Relaxed structures: TaNi6Ga

In TaNi6Ga, every Ga atom was replaced by Si, Ge or Cd. Each began in the structure of TaNi6Ga, and the atoms and the lattice relaxed within its symmetry.

TaNi6Si (P4/mmm), relaxed in r2SCAN (VASP):
{"group": "P4/mmm", "cell": {"a": 3.582, "c": 7.012}, "sites": [["Ni", "1c", 0.5, 0.5, 0], ["Ni", "1d", 0.5, 0.5, 0.5], ["Ni", "4i", 0, 0.5, 0.2607], ["Si", "1b", 0, 0, 0.5], ["Ta", "1a", 0, 0, 0]]}

TaNi6Ge (P4/mmm), relaxed in PBEsol (VASP):
{"group": "P4/mmm", "cell": {"a": 3.588, "c": 7.114}, "sites": [["Ge", "1b", 0, 0, 0.5], ["Ni", "1c", 0.5, 0.5, 0], ["Ni", "1d", 0.5, 0.5, 0.5], ["Ni", "4i", 0, 0.5, 0.2535], ["Ta", "1a", 0, 0, 0]]}

TaNi6Cd (P4/mmm), relaxed in PBEsol (VASP):
{"group": "P4/mmm", "cell": {"a": 3.65, "c": 7.279}, "sites": [["Cd", "1b", 0, 0, 0.5], ["Ni", "1c", 0.5, 0.5, 0], ["Ni", "1d", 0.5, 0.5, 0.5], ["Ni", "4i", 0, 0.5, 0.2407], ["Ta", "1a", 0, 0, 0]]}

TaNi6Si (P4/mmm), held on the lattice of TaNi6Ga, relaxed in r2SCAN (VASP):
{"group": "P4/mmm", "cell": {"a": 3.601, "c": 7.118}, "sites": [["Ni", "1c", 0.5, 0.5, 0], ["Ni", "1d", 0.5, 0.5, 0.5], ["Ni", "4i", 0, 0.5, 0.2599], ["Si", "1b", 0, 0, 0.5], ["Ta", "1a", 0, 0, 0]]}

TaNi6Si (P4/mmm), held on the lattice of TaNi6Ga, relaxed in PBEsol (VASP):
{"group": "P4/mmm", "cell": {"a": 3.588, "c": 7.104}, "sites": [["Ni", "1c", 0.5, 0.5, 0], ["Ni", "1d", 0.5, 0.5, 0.5], ["Ni", "4i", 0, 0.5, 0.259], ["Si", "1b", 0, 0, 0.5], ["Ta", "1a", 0, 0, 0]]}
